Relaxed structures: Ga2TeSe

In a sheet of Ga2TeSe, a fraction x of the Ga atoms was replaced by Al. Every composition used one cell of 16 atoms with 8 of these sites, and the atoms and the in-plane lattice relaxed.

A sheet of AlGa7Te4Se4, relaxed in PBEsol (VASP):
16
Lattice="7.8028 0 0 -3.9014 6.7574 0 0 0 17.9257" pbc="T T F"
Se -0.01 2.258 6.52
Se 3.911 2.258 6.52
Se -1.951 5.62 6.52
Se 1.951 5.631 6.535
Al 1.951 1.126 7.522
Ga 5.852 1.117 7.655
Ga 0.008 4.509 7.655
Ga 3.894 4.509 7.655
Ga 1.951 1.126 9.995
Ga 5.852 1.142 10.084
Ga -0.014 4.497 10.084
Ga 3.915 4.497 10.084
Te 0.018 2.242 11.407
Te 3.883 2.242 11.407
Te 1.951 5.631 11.395
Te -1.951 5.652 11.407

A sheet of Al5Ga3Te4Se4, relaxed in PBEsol (VASP):
16
Lattice="7.7952 0 0 -3.8976 6.7537 0 0 0 17.9957" pbc="T T F"
Se 0 2.25 6.524
Se -1.959 5.622 6.518
Se 1.959 5.622 6.518
Se 3.898 2.264 6.553
Al 1.953 1.108 7.568
Al 5.842 1.108 7.568
Al 0 4.522 7.599
Ga 3.898 4.522 7.741
Ga 1.929 1.132 10.052
Ga 5.866 1.132 10.052
Al 0 4.486 10.154
Al 3.898 4.505 10.234
Te 3.898 2.207 11.447
Te 0 2.226 11.477
Te -1.933 5.661 11.494
Te 1.933 5.661 11.494

A sheet of Al7GaTe4Se4, relaxed in PBEsol (VASP):
16
Lattice="7.7865 0 0 -3.8932 6.7433 0 0 0 18.0307" pbc="T T F"
Se 0 2.248 6.532
Se 3.893 2.248 6.532
Se -1.947 5.619 6.491
Se 1.947 5.619 6.532
Al 1.947 1.105 7.621
Al 5.84 1.124 7.593
Al -0.016 4.505 7.621
Al 3.909 4.505 7.621
Ga 5.84 1.124 10.082
Al 1.947 1.116 10.184
Al -0.007 4.499 10.184
Al 3.9 4.499 10.184
Te -0.02 2.236 11.51
Te 3.914 2.236 11.51
Te 1.947 5.643 11.51
Te -1.947 5.619 11.563
